Relaxed structures: Ba2Rh

Films of Ba2Rh were cut with (001), (100), (110) or (101) faces. Each has the bulk's composition, and bare surfaces. The in-plane lattice was held at the bulk's, and all atoms relaxed.

Ba2Rh (P42/mnm), relaxed in r2SCAN+SOC:
{"group": "P4_2/mnm", "cell": {"a": 7.248, "c": 4.666}, "sites": [["Ba", "4f", 0.1965, 0.8035, 0.5], ["Rh", "2a", 0, 0, 0]]}

The (001) surface of Ba2Rh (P42/mnm), 11.4 Å film, relaxed in r2SCAN:
15
Lattice="7.2435 0 0 0 7.2435 0 0 0 22.0975" pbc="T T F"
Ba 5.669 1.574 6.459
Ba 1.574 5.669 6.459
Rh 3.622 3.622 6.907
Rh 0 0 8.366
Ba 2.151 2.151 8.79
Ba 5.092 5.092 8.79
Ba 5.782 1.461 11.049
Rh 3.622 3.622 11.049
Ba 1.461 5.782 11.049
Ba 2.151 2.151 13.308
Ba 5.092 5.092 13.308
Rh 0 0 13.731
Rh 3.622 3.622 15.19
Ba 5.669 1.574 15.639
Ba 1.574 5.669 15.639

The (001) surface of Ba2Rh (P42/mnm), 11.4 Å film, relaxed in PBEsol:
15
Lattice="7.1132 0 0 0 7.1132 0 0 0 22.0975" pbc="T T F"
Ba 5.555 1.558 6.572
Ba 1.558 5.555 6.572
Rh 3.557 3.557 7.039
Rh 0 0 8.487
Ba 2.089 2.089 8.87
Ba 5.024 5.024 8.87
Ba 5.675 1.438 11.049
Rh 3.557 3.557 11.049
Ba 1.438 5.675 11.049
Ba 2.089 2.089 13.228
Ba 5.024 5.024 13.228
Rh 0 0 13.611
Rh 3.557 3.557 15.059
Ba 5.555 1.558 15.525
Ba 1.558 5.555 15.525

The (001) surface of Ba2Rh (P42/mnm), 11.4 Å film, relaxed in r2SCAN+SOC:
15
Lattice="7.2451 0 0 0 7.2451 0 0 0 22.0975" pbc="T T F"
Ba 5.67 1.575 6.459
Ba 1.575 5.67 6.459
Rh 3.623 3.623 6.903
Rh 0 0 8.378
Ba 2.152 2.152 8.79
Ba 5.093 5.093 8.79
Ba 5.785 1.461 11.049
Rh 3.623 3.623 11.049
Ba 1.461 5.785 11.049
Ba 2.152 2.152 13.307
Ba 5.093 5.093 13.307
Rh 0 0 13.72
Rh 3.623 3.623 15.195
Ba 5.67 1.575 15.638
Ba 1.575 5.67 15.638

The (100) surface of Ba2Rh (P42/mnm), 10.7 Å film, relaxed in r2SCAN:
9
Lattice="7.2435 0 0 0 4.6701 0 0 0 22.9288" pbc="T T F"
Ba 1.105 2.335 7.174
Rh 7.146 0 8.541
Ba 5.061 2.335 8.85
Ba 1.753 0 10.736
Rh 3.622 2.335 11.464
Ba 5.49 0 12.193
Ba 2.182 2.335 14.079
Rh 0.098 0 14.388
Ba 6.138 2.335 15.755

The (100) surface of Ba2Rh (P42/mnm), 10.7 Å film, relaxed in PBEsol:
9
Lattice="7.1132 0 0 0 4.5488 0 0 0 22.9288" pbc="T T F"
Ba 1.125 2.274 7.16
Rh 7.026 0 8.523
Ba 4.994 2.274 8.891
Ba 1.722 0 10.702
Rh 3.557 2.274 11.464
Ba 5.392 0 12.227
Ba 2.119 2.274 14.038
Rh 0.087 0 14.406
Ba 5.988 2.274 15.769

The (100) surface of Ba2Rh (P42/mnm), 10.7 Å film, relaxed in r2SCAN+SOC:
9
Lattice="7.2451 0 0 0 4.6687 0 0 0 22.9288" pbc="T T F"
Ba 1.098 2.334 7.2
Rh 7.13 0 8.559
Ba 5.045 2.334 8.84
Ba 1.749 0 10.759
Rh 3.623 2.334 11.464
Ba 5.496 0 12.169
Ba 2.2 2.334 14.089
Rh 0.115 0 14.37
Ba 6.147 2.334 15.729

The (110) surface of Ba2Rh (P42/mnm), 10.1 Å film, relaxed in r2SCAN:
12
Lattice="10.2438 0 0 0 4.6701 0 0 0 22.0115" pbc="T T F"
Ba 0 0 6.385
Rh 0 2.335 8.085
Ba 3.172 2.335 8.355
Ba 7.072 2.335 8.355
Rh 5.122 0 8.91
Ba 0 0 10.39
Ba 5.122 0 11.621
Rh 0 0 13.102
Ba 1.95 2.335 13.657
Ba 8.294 2.335 13.657
Rh 5.122 2.335 13.926
Ba 5.122 0 15.627

The (110) surface of Ba2Rh (P42/mnm), 10.1 Å film, relaxed in PBEsol:
12
Lattice="10.0596 0 0 0 4.5488 0 0 0 22.0115" pbc="T T F"
Ba 0 0 6.416
Rh 0 2.274 8.199
Ba 3.106 2.274 8.416
Ba 6.954 2.274 8.416
Rh 5.03 0 8.929
Ba 0 0 10.375
Ba 5.03 0 11.637
Rh 0 0 13.083
Ba 1.924 2.274 13.596
Ba 8.136 2.274 13.596
Rh 5.03 2.274 13.813
Ba 5.03 0 15.595

The (110) surface of Ba2Rh (P42/mnm), 10.1 Å film, relaxed in r2SCAN+SOC:
12
Lattice="10.2461 0 0 0 4.6687 0 0 0 22.0115" pbc="T T F"
Ba 0 0 6.384
Rh 0 2.334 8.089
Ba 3.173 2.334 8.355
Ba 7.073 2.334 8.355
Rh 5.123 0 8.908
Ba 0 0 10.389
Ba 5.123 0 11.622
Rh 0 0 13.104
Ba 1.95 2.334 13.657
Ba 8.296 2.334 13.657
Rh 5.123 2.334 13.922
Ba 5.123 0 15.628

The (101) surface of Ba2Rh (P42/mnm), 7.7 Å film, relaxed in r2SCAN:
12
Lattice="7.2435 0 0 0 8.6184 0 0 0 19.1477" pbc="T T F"
Ba 6.121 0.042 6.681
Ba 4.744 4.351 6.681
Rh 6.68 2.469 7.714
Rh 4.186 6.778 7.714
Ba 2.52 0.992 8.648
Ba 1.102 5.301 8.648
Ba 6.141 2.203 10.499
Ba 4.724 6.512 10.499
Rh 3.058 0.726 11.434
Rh 0.564 5.035 11.434
Ba 2.499 3.153 12.467
Ba 1.122 7.462 12.467

The (101) surface of Ba2Rh (P42/mnm), 7.7 Å film, relaxed in PBEsol:
12
Lattice="7.1132 0 0 0 8.4433 0 0 0 19.1477" pbc="T T F"
Ba 4.682 4.179 6.757
Ba 5.988 8.4 6.757
Rh 6.63 2.404 7.771
Rh 4.04 6.626 7.771
Ba 2.44 0.958 8.647
Ba 1.117 5.179 8.647
Ba 5.996 2.172 10.5
Ba 4.674 6.394 10.5
Rh 3.074 0.726 11.377
Rh 0.483 4.947 11.377
Ba 2.432 3.173 12.391
Ba 1.125 7.395 12.391

The (101) surface of Ba2Rh (P42/mnm), 7.7 Å film, relaxed in r2SCAN+SOC:
12
Lattice="7.2451 0 0 0 8.619 0 0 0 19.1477" pbc="T T F"
Ba 6.121 0.04 6.681
Ba 4.747 4.35 6.681
Rh 6.687 2.468 7.714
Rh 4.18 6.778 7.714
Ba 2.518 0.991 8.649
Ba 1.104 5.3 8.649
Ba 6.141 2.204 10.499
Ba 4.727 6.514 10.499
Rh 3.065 0.727 11.433
Rh 0.558 5.036 11.433
Ba 2.498 3.155 12.467
Ba 1.124 7.465 12.467
